Relaxed structures: BiSbCl3I3

In BiSbCl3I3, every Bi atom was replaced by Ga, As or In. Each began in the structure of BiSbCl3I3, and the atoms and the lattice relaxed within its symmetry.

InSbCl3I3 (P3), held on the lattice of BiSbCl3I3, relaxed in PBE+D3(BJ) (VASP):
{"group": "P3", "cell": {"a": 7.202, "c": 6.41}, "sites": [["Cl", "3d", 0.047, 0.3625, 0.762], ["I", "3d", 0.0011, 0.6682, 0.2511], ["In", "1b", "1/3", "2/3", 0.9766], ["Sb", "1a", 0, 0, 0.9842]]}
